Relaxed structures: GeSb2Se4

In GeSb2Se4, one Ge atom in 4 was replaced by Li, Al or Ga. All runs used one cell of 28 atoms, in which the atoms and the lattice relaxed.

Al substituting for Ge in GeSb2Se4 (R3m), 1 in 4, relaxed in rVV10:
{"group": "R3m", "cell": {"a": 8.199, "c": 39.736}, "sites": [["Al", "3a", 0, 0, 0.5487], ["Ge", "9b", 0.0145, 0.5072, 0.5716], ["Sb", "3a", 0, 0, 0.4277], ["Sb", "3a", 0, 0, 0.9971], ["Sb", "9b", 0.0007, 0.5004, 0.4289], ["Sb", "9b", 0.0016, 0.5008, 0.9987], ["Se", "3a", 0, 0, 0.1346], ["Se", "3a", 0, 0, 0.2916], ["Se", "3a", 0, 0, 0.7123], ["Se", "3a", 0, 0, 0.8703], ["Se", "9b", 0.0004, 0.5002, 0.2903], ["Se", "9b", 0.167, 0.334, 0.4675], ["Se", "9b", 0.1671, 0.3341, 0.2042], ["Se", "9b", 0.1674, 0.3347, 0.0447]]}

Ga substituting for Ge in GeSb2Se4 (R3m), 1 in 4, relaxed in rVV10:
{"group": "R3m", "cell": {"a": 8.196, "c": 39.682}, "sites": [["Ga", "3a", 0, 0, 0.4502], ["Ge", "9b", 0.1729, 0.3457, 0.7621], ["Sb", "3a", 0, 0, 0.0023], ["Sb", "3a", 0, 0, 0.5716], ["Sb", "9b", 0.1667, 0.3335, 0.9046], ["Sb", "9b", 0.1671, 0.3343, 0.3348], ["Se", "3a", 0, 0, 0.13], ["Se", "3a", 0, 0, 0.2876], ["Se", "3a", 0, 0, 0.7086], ["Se", "3a", 0, 0, 0.865], ["Se", "9b", 0, 0.5, 0.2884], ["Se", "9b", 0.1668, 0.3336, 0.1991], ["Se", "9b", 0.1675, 0.335, 0.0428], ["Se", "9b", 0.1699, 0.3397, 0.4631]]}
